Relaxed structures: BaTi2Sb2S

One point defect at a time was put into BaTi2Sb2S: Ti vacancy; Ba vacancy. The perfect cell has 24 atoms. Its lattice was held, and the atoms relaxed.

A neutral Ti vacancy in BaTi2Sb2S (P4/mmm), 24-atom cell, spin-polarized, relaxed in PBEsol (Quantum ESPRESSO):
{"group": "Immm", "cell": {"a": 9.35, "b": 9.35, "c": 12.987}, "sites": [["Ba", "8l", 0, 0.2473, 0.2471], ["S", "4g", 0, 0.242, 0], ["S", "4h", 0, 0.2492, 0.5], ["Sb", "8m", 0.2474, 0.5, 0.1336], ["Sb", "8m", 0.2495, 0.5, 0.3722], ["Ti", "2b", 0, 0.5, 0.5], ["Ti", "2c", 0, 0, 0.5], ["Ti", "2d", 0, 0.5, 0], ["Ti", "8n", 0.2476, 0.2566, 0]]}

A neutral Ba vacancy in BaTi2Sb2S (P4/mmm), 24-atom cell, spin-polarized, relaxed in PBEsol (Quantum ESPRESSO):
{"group": "I4/mmm", "cell": {"a": 9.35, "c": 12.987}, "sites": [["Ba", "2b", 0, 0, 0.5], ["Ba", "4c", 0, 0.5, 0], ["S", "4d", 0, 0.5, 0.25], ["S", "4e", 0, 0, 0.1826], ["Sb", "16m", 0.2393, 0.2393, 0.3794], ["Ti", "16n", 0, 0.2406, 0.2434]]}
